Relaxed structures: Ti4Cu4Al23Ga

A second Ga atom was put on Al sites at different distances from the first, in Ga-doped TiCuAl6. All runs used one cell of 32 atoms, in which the atoms and the lattice relaxed.

Ti4Cu4Al23Ga (Fmmm), relaxed in r2SCAN:
{"group": "Fmmm", "cell": {"a": 10.885, "b": 11.086, "c": 16.221}, "sites": [["Al", "4a", 0, 0, 0], ["Al", "8c", 0, 0.25, 0.25], ["Al", "8d", 0.25, 0, 0.25], ["Al", "8e", 0.25, 0.25, 0], ["Al", "32p", 0.1234, 0.1251, 0.125], ["Al", "32p", 0.124, 0.1249, 0.3749], ["Cu", "8f", 0.25, 0.25, 0.25], ["Cu", "8g", 0.2451, 0, 0], ["Ga", "4b", 0, 0, 0.5], ["Ti", "8h", 0, 0.249, 0.5], ["Ti", "8i", 0, 0, 0.2501]]}

Ti4Cu4Al23Ga (Fmmm), relaxed in PBEsol:
{"group": "Fmmm", "cell": {"a": 10.876, "b": 11.083, "c": 16.211}, "sites": [["Al", "4a", 0, 0, 0], ["Al", "8c", 0, 0.25, 0.25], ["Al", "8d", 0.25, 0, 0.25], ["Al", "8e", 0.25, 0.25, 0], ["Al", "32p", 0.1234, 0.1251, 0.125], ["Al", "32p", 0.1239, 0.1249, 0.375], ["Cu", "8f", 0.25, 0.25, 0.25], ["Cu", "8g", 0.2453, 0, 0], ["Ga", "4b", 0, 0, 0.5], ["Ti", "8h", 0, 0.2491, 0.5], ["Ti", "8i", 0, 0, 0.2502]]}

Ti2Cu2Al11Ga (P1), close pair, relaxed in r2SCAN:
32
Lattice="-5.5694 0.0161 -5.4031 5.567 -0.0163 -5.4008 0.0251 -8.1942 5.4019" pbc="T T T"
Al -0.27 -0.006 -8.101
Ga -1.361 -2.075 -6.733
Al 1.404 -2.074 -6.735
Ti -2.762 -4.078 -5.403
Al 0.02 -4.111 -5.399
Ti -5.558 0.016 -5.397
Ti -0.012 -0.008 -5.403
Al 2.786 -0.014 -5.407
Al -1.381 -6.147 -4.08
Al 1.41 -6.145 -4.054
Al 1.397 -2.06 -4.066
Al 4.181 -2.063 -4.077
Al -4.164 -2.034 -4.059
Al -1.382 -2.047 -4.085
Cu -5.073 -4.11 -2.727
Al -2.526 -4.09 -2.705
Cu 0.456 -4.1 -2.685
Al 3.025 -4.105 -2.699
Cu 2.286 -8.198 -2.63
Al 4.193 -6.158 -1.324
Al -4.152 -6.135 -1.342
Al -1.369 -6.137 -1.326
Al 1.407 -6.142 -1.324
Al -1.376 -2.045 -1.322
Al 1.417 -2.033 -1.341
Ga -2.757 -8.171 0.018
Ti -2.761 -4.094 0.001
Al 0.021 -4.084 0
Al -1.36 -6.124 1.332
Al 1.412 -6.143 1.322
Cu 2.302 -8.171 2.616
Al -0.229 -8.19 2.701

Ti2Cu2Al11Ga (P1), close pair, relaxed in PBEsol:
32
Lattice="-5.5638 0.0152 -5.3969 5.5622 -0.0155 -5.3954 0.0234 -8.1983 5.3959" pbc="T T T"
Al -0.293 -0.007 -8.092
Ga -1.365 -2.07 -6.719
Al 1.398 -2.076 -6.73
Ti -2.76 -4.08 -5.397
Al 0.018 -4.112 -5.393
Ti -5.556 0.014 -5.391
Ti -0.015 -0.009 -5.398
Al 2.782 -0.014 -5.403
Al -1.38 -6.15 -4.077
Al 1.409 -6.152 -4.051
Al 1.395 -2.06 -4.063
Al 4.176 -2.063 -4.076
Al -4.162 -2.036 -4.056
Al -1.384 -2.045 -4.082
Cu -5.044 -4.109 -2.724
Al -2.502 -4.092 -2.702
Cu 0.506 -4.1 -2.68
Al 3.054 -4.106 -2.696
Cu 2.252 -8.201 -2.632
Al 4.187 -6.162 -1.32
Al -4.15 -6.14 -1.339
Al -1.371 -6.142 -1.322
Al 1.404 -6.146 -1.324
Al -1.376 -2.046 -1.319
Al 1.419 -2.032 -1.34
Ga -2.756 -8.178 0.016
Ti -2.76 -4.096 0.002
Al 0.019 -4.087 -0.002
Al -1.362 -6.133 1.327
Al 1.409 -6.147 1.32
Cu 2.28 -8.179 2.619
Al -0.246 -8.194 2.699

Ti2Cu2Al11Ga (C2/m), middle pair, relaxed in r2SCAN:
{"group": "C2/m", "cell": {"a": 10.865, "b": 16.239, "c": 7.766, "beta": 134.34}, "sites": [["Al", "2a", 0, 0, 0], ["Al", "2c", 0, 0, 0.5], ["Al", "4e", 0.25, 0.25, 0], ["Al", "4f", 0.25, 0.25, 0.5], ["Al", "8j", 0.0006, 0.3747, 0.7489], ["Al", "8j", 0.0025, 0.1252, 0.7509], ["Al", "8j", 0.2479, 0.125, 0.7486], ["Al", "8j", 0.2487, 0.3747, 0.7501], ["Cu", "4g", 0, 0.25, 0], ["Cu", "4i", 0.2357, 0, 0.4813], ["Ga", "2b", 0, 0.5, 0], ["Ga", "2d", 0, 0.5, 0.5], ["Ti", "4h", 0, 0.2501, 0.5], ["Ti", "4i", 0.2478, 0.5, 0.9983]]}

Ti2Cu2Al11Ga (C2/m), middle pair, relaxed in PBEsol:
{"group": "C2/m", "cell": {"a": 10.855, "b": 16.224, "c": 7.76, "beta": 134.33}, "sites": [["Al", "2b", 0, 0.5, 0], ["Al", "2d", 0, 0.5, 0.5], ["Al", "4e", 0.25, 0.25, 0], ["Al", "4f", 0.25, 0.25, 0.5], ["Al", "8j", 0.0004, 0.125, 0.7488], ["Al", "8j", 0.0024, 0.3748, 0.7507], ["Al", "8j", 0.248, 0.3751, 0.7488], ["Al", "8j", 0.2485, 0.1251, 0.75], ["Cu", "4g", 0, 0.2502, 0], ["Cu", "4i", 0.237, 0.5, 0.4824], ["Ga", "2a", 0, 0, 0], ["Ga", "2c", 0, 0, 0.5], ["Ti", "4h", 0, 0.2498, 0.5], ["Ti", "4i", 0.2478, 0, 0.9983]]}

Ti2Cu2Al11Ga (P1), far pair, relaxed in r2SCAN:
32
Lattice="-5.5689 0.0141 -5.4006 5.5686 -0.0153 -5.4003 0.0218 -8.1938 5.3997" pbc="T T T"
Al -1.379 -2.055 -6.721
Al 1.398 -2.045 -6.736
Ti -2.763 -4.088 -5.397
Al 0.019 -4.099 -5.401
Ti -5.555 0.006 -5.399
Ga -2.776 0.002 -5.395
Ti -0.009 0 -5.397
Al -1.37 -6.138 -4.076
Al 1.414 -6.148 -4.07
Al -1.376 -2.057 -4.067
Al 1.402 -2.056 -4.068
Al 4.186 -2.06 -4.082
Al -4.165 -2.04 -4.059
Al -0.243 -8.19 -2.705
Cu 2.281 -8.174 -2.677
Cu -5.11 -4.088 -2.689
Al -2.543 -4.086 -2.697
Cu 0.487 -4.123 -2.73
Al 3.039 -4.109 -2.702
Al -0.247 -0.005 -2.694
Al 4.198 -6.162 -1.323
Al -4.154 -6.134 -1.333
Al -1.371 -6.13 -1.327
Al 1.409 -6.143 -1.332
Al 1.406 -2.066 -1.343
Ga -1.385 -2.044 -1.319
Al 2.81 -8.197 -0.003
Ti -2.763 -4.086 0.001
Al 0.019 -4.096 -0.002
Al -1.372 -6.139 1.329
Al 1.41 -6.144 1.334
Cu 2.311 -8.196 2.662

Ti2Cu2Al11Ga (P1), far pair, relaxed in PBEsol:
32
Lattice="-5.564 0.0131 -5.3957 5.5648 -0.0142 -5.3965 0.0197 -8.1956 5.3953" pbc="T T T"
Al -0.278 0 -8.098
Al -1.383 -2.052 -6.714
Al 1.399 -2.045 -6.732
Ti -2.763 -4.088 -5.391
Al 0.016 -4.099 -5.398
Ti -5.555 0.005 -5.395
Ga -2.777 0.001 -5.395
Ti -0.012 -0.001 -5.392
Al 1.411 -6.152 -4.067
Al -1.371 -6.141 -4.075
Al -1.379 -2.054 -4.066
Al 1.398 -2.056 -4.065
Al 4.181 -2.06 -4.081
Al -4.162 -2.039 -4.058
Cu 2.266 -8.174 -2.678
Cu -5.052 -4.092 -2.685
Al -2.505 -4.087 -2.694
Cu 0.521 -4.122 -2.727
Al 3.061 -4.109 -2.7
Al -0.277 -0.006 -2.692
Al 4.191 -6.16 -1.319
Al -4.154 -6.137 -1.333
Al -1.374 -6.137 -1.323
Al 1.405 -6.145 -1.332
Al 1.398 -2.065 -1.344
Ga -1.387 -2.044 -1.312
Al 2.803 -8.199 -0.002
Ti -2.763 -4.088 0.001
Al 0.014 -4.096 -0.002
Al -1.376 -6.142 1.325
Al 1.405 -6.144 1.333
Cu 2.275 -8.199 2.665
